Relaxed structures: Mo2Se3Te

Biaxial strain was applied to Mo2Se3Te in the (010) plane. Positive strain is tensile. Indices refer to the conventional cell of the ordered crystal (Pmm2). On the hexagonal axes of the simpler crystal in which Se and Te aren't told apart, (010) is of the type {0001}. The atoms and the rest of the lattice relaxed, so that the only stress is the imposed one.

Mo2Se3Te (Pmm2), -0.75% biaxial strain in the (010) plane, relaxed in PBE+D3(BJ) (VASP):
{"group": "Pmm2", "cell": {"a": 3.308, "b": 13.094, "c": 5.719}, "sites": [["Mo", "1a", 0, 0, 0.1665], ["Mo", "1b", 0, 0.5, 0.8426], ["Mo", "1c", 0.5, 0, 0.6651], ["Mo", "1d", 0.5, 0.5, 0.3259], ["Se", "2g", 0, 0.127, 0.8333], ["Se", "2g", 0, 0.3708, 0.1689], ["Se", "2h", 0.5, 0.1276, 0.3314], ["Te", "2h", 0.5, 0.3574, 0.6663]]}

Mo2Se3Te (Pmm2), -1.5% biaxial strain in the (010) plane, relaxed in PBE+D3(BJ) (VASP):
{"group": "Pmm2", "cell": {"a": 3.283, "b": 13.141, "c": 5.676}, "sites": [["Mo", "1a", 0, 0, 0.1665], ["Mo", "1b", 0, 0.5, 0.842], ["Mo", "1c", 0.5, 0, 0.665], ["Mo", "1d", 0.5, 0.5, 0.3265], ["Se", "2g", 0, 0.1272, 0.8333], ["Se", "2g", 0, 0.3707, 0.1689], ["Se", "2h", 0.5, 0.1279, 0.3314], ["Te", "2h", 0.5, 0.3569, 0.6664]]}

Mo2Se3Te (Pmm2), -2.25% biaxial strain in the (010) plane, relaxed in PBE+D3(BJ) (VASP):
{"group": "Pmm2", "cell": {"a": 3.258, "b": 13.186, "c": 5.633}, "sites": [["Mo", "1a", 0, 0, 0.1665], ["Mo", "1b", 0, 0.5, 0.8414], ["Mo", "1c", 0.5, 0, 0.665], ["Mo", "1d", 0.5, 0.5, 0.3272], ["Se", "2g", 0, 0.1274, 0.8333], ["Se", "2g", 0, 0.3705, 0.1688], ["Se", "2h", 0.5, 0.1281, 0.3313], ["Te", "2h", 0.5, 0.3564, 0.6665]]}

Mo2Se3Te (Pmm2), -2.25% biaxial strain in the (010) plane, other dimensions held, relaxed in PBE+D3(BJ) (VASP):
{"group": "Pmm2", "cell": {"a": 3.258, "b": 13.049, "c": 5.633}, "sites": [["Mo", "1a", 0, 0, 0.1666], ["Mo", "1b", 0, 0.5, 0.8417], ["Mo", "1c", 0.5, 0, 0.6649], ["Mo", "1d", 0.5, 0.5, 0.3268], ["Se", "2g", 0, 0.1285, 0.8334], ["Se", "2g", 0, 0.3692, 0.1688], ["Se", "2h", 0.5, 0.1293, 0.3312], ["Te", "2h", 0.5, 0.3553, 0.6665]]}
